Crystal record: In3Bi3Se8 (R-3m)

The starting structure is a calculated one from the Alexandria database (agm005696756).

We optimised the atoms and lattice with plane-wave r2SCAN in VASP, keeping the symmetry. For comparison we relaxed it with PBEsol (VASP) and the machine-learned potential PET-OMAD-S.

Computing times, on virtual CPUs of a shared Intel Xeon server
Method | k-points | One run
r2SCAN (VASP) | 5×5×5 | 3.1 min on 8 CPUs
PBEsol (VASP) | 5×5×5 | 4.4 min on 2 CPUs
v2-sregTM (VASP) | 5×5×5 | 7.6 min on 2 CPUs
HSE06 (VASP) | 6×6×6 | 1.8 h on 16 CPUs
PET-OMAD-S | n/a | under 1 s on 1 CPU
One run is the wall time to compute the 14-atom cell from scratch, at fixed geometry with those k-points, plus any analysis of its bands, orbitals and charges, which differs between methods. HSE06 (VASP) takes its exact exchange from every second k-point along each axis.

The density of states is a broadened average over interpolated bands, and can be 20% or more from the value at the Fermi level itself. The k-mesh alone can make changes of about 3% in the density of states, so its trend here is hardly resolved.

Property | Method and value
Formation energy (eV/atom) | r2SCAN gives −0.468, PBEsol gives −0.366, PET-OMAD-S gives −0.377
Volume per atom (Å³) | r2SCAN gives 30.55, PBEsol gives 29.95, PET-OMAD-S gives 29.88
Bulk modulus (GPa) | PET-OMAD-S gives 48
Density of states within 0.4 eV of E_F (states/eV per atom) | r2SCAN gives 0.23, PBEsol gives 0.24

It has no band gap in r2SCAN, and the states at the Fermi level are mainly Se p and In s. It has none in HSE06 either.

At 0 K, PET-OMAD-S finds no imaginary vibration at the zone centre.

data_In3Bi3Se8
_symmetry_space_group_name_H-M 'R-3m'
_symmetry_Int_Tables_number 166
_cell_length_a 8.511
_cell_length_b 8.511
_cell_length_c 20.45
_cell_angle_alpha 90
_cell_angle_beta 90
_cell_angle_gamma 120
loop_
_atom_site_label
_atom_site_fract_x
_atom_site_fract_y
_atom_site_fract_z
Se1 0 0 0.2478
Se2 0.1564 0.3127 0.081
In1 0 0 0
In2 0 0 0.3805
Bi1 0 0.5 0.5